Relaxed structures: NaPtPS4

Hydrostatic pressure was applied to NaPtPS4. The atoms and the lattice relaxed at each pressure.

NaPtPS4 (I4/mcm), relaxed in LDA (SIESTA):
{"group": "I4/mcm", "cell": {"a": 6.912, "c": 12.335}, "sites": [["Na", "4a", 0, 0, 0.25], ["P", "4b", 0, 0.5, 0.25], ["Pt", "4d", 0, 0.5, 0], ["S", "16l", 0.1589, 0.3411, 0.3614]]}

NaPtPS4 (I4/mcm), at 0.5 GPa, relaxed in r2SCAN (our DFT code):
{"group": "I4/mcm", "cell": {"a": 7.233, "c": 12.428}, "sites": [["Na", "4a", 0, 0, 0.25], ["P", "4b", 0, 0.5, 0.25], ["Pt", "4d", 0, 0.5, 0], ["S", "16l", 0.151, 0.349, 0.3597]]}

NaPtPS4 (I4/mcm), at 0.5 GPa, relaxed in PBEsol (our DFT code):
{"group": "I4/mcm", "cell": {"a": 7.132, "c": 12.393}, "sites": [["Na", "4a", 0, 0, 0.25], ["P", "4b", 0, 0.5, 0.25], ["Pt", "4d", 0, 0.5, 0], ["S", "16l", 0.153, 0.347, 0.3607]]}

NaPtPS4 (I4/mcm), at 0.5 GPa, relaxed in LDA (SIESTA):
{"group": "I4/mcm", "cell": {"a": 6.861, "c": 12.32}, "sites": [["Na", "4a", 0, 0, 0.25], ["P", "4b", 0, 0.5, 0.25], ["Pt", "4d", 0, 0.5, 0], ["S", "16l", 0.1601, 0.3399, 0.3614]]}

NaPtPS4 (I4/mcm), at 1 GPa, relaxed in r2SCAN (our DFT code):
{"group": "I4/mcm", "cell": {"a": 7.16, "c": 12.411}, "sites": [["Na", "4a", 0, 0, 0.25], ["P", "4b", 0, 0.5, 0.25], ["Pt", "4d", 0, 0.5, 0], ["S", "16l", 0.1525, 0.3475, 0.3598]]}

NaPtPS4 (I4/mcm), at 1 GPa, relaxed in PBEsol (our DFT code):
{"group": "I4/mcm", "cell": {"a": 7.057, "c": 12.375}, "sites": [["Na", "4a", 0, 0, 0.25], ["P", "4b", 0, 0.5, 0.25], ["Pt", "4d", 0, 0.5, 0], ["S", "16l", 0.1547, 0.3453, 0.3608]]}

NaPtPS4 (I4/mcm), at 1 GPa, relaxed in LDA (SIESTA):
{"group": "I4/mcm", "cell": {"a": 6.815, "c": 12.305}, "sites": [["Na", "4a", 0, 0, 0.25], ["P", "4b", 0, 0.5, 0.25], ["Pt", "4d", 0, 0.5, 0], ["S", "16l", 0.1612, 0.3388, 0.3615]]}

NaPtPS4 (I4/mcm), at 1.5 GPa, relaxed in r2SCAN (our DFT code):
{"group": "I4/mcm", "cell": {"a": 7.097, "c": 12.395}, "sites": [["Na", "4a", 0, 0, 0.25], ["P", "4b", 0, 0.5, 0.25], ["Pt", "4d", 0, 0.5, 0], ["S", "16l", 0.1538, 0.3462, 0.3599]]}

NaPtPS4 (I4/mcm), at 1.5 GPa, relaxed in PBEsol (our DFT code):
{"group": "I4/mcm", "cell": {"a": 6.992, "c": 12.358}, "sites": [["Na", "4a", 0, 0, 0.25], ["P", "4b", 0, 0.5, 0.25], ["Pt", "4d", 0, 0.5, 0], ["S", "16l", 0.1561, 0.3439, 0.3609]]}

NaPtPS4 (I4/mcm), at 1.5 GPa, relaxed in LDA (SIESTA):
{"group": "I4/mcm", "cell": {"a": 6.771, "c": 12.293}, "sites": [["Na", "4a", 0, 0, 0.25], ["P", "4b", 0, 0.5, 0.25], ["Pt", "4d", 0, 0.5, 0], ["S", "16l", 0.1623, 0.3377, 0.3616]]}
